Relaxed structures: MnCoGe2

Films of MnCoGe2 with (100) faces were cut to different thicknesses. Each has the bulk's composition, and bare surfaces. Indices refer to the conventional cell of the ordered crystal (C2/m). The in-plane lattice was held at the bulk's, and all atoms relaxed.

The (100) surface of MnCoGe2 (C2/m), 5.5 Å film, spin-polarized, relaxed in PBEsol (GPAW):
8
Lattice="3.8352 0 0 0 4.9011 0 0 0 17.6855" pbc="T T F"
Mn 1.918 2.69 6.596
Ge 1.918 0.24 6.771
Ge 0 2.69 8.111
Co 1.918 1.465 8.843
Co 1.918 3.916 8.843
Ge 0 0.24 9.575
Ge 1.918 2.69 10.915
Mn 1.918 0.24 11.089
